Relaxed structures: SmOCl

Films of SmOCl with (100) faces were cut to different thicknesses. Each has the bulk's composition, and bare surfaces. The in-plane lattice was held at the bulk's, and all atoms relaxed.

The (100) surface of SmOCl (P4/nmm), 3.9 Å film, spin-polarized, relaxed in PBEsol:
6
Lattice="3.9177 0 0 0 6.7078 0 0 0 14.9589" pbc="T T F"
Cl 1.959 3.882 5.979
O 0 0.595 6.722
Sm 1.959 1.415 7.375
Sm 0 5.292 7.583
O 1.959 6.112 8.237
Cl 0 2.825 8.98
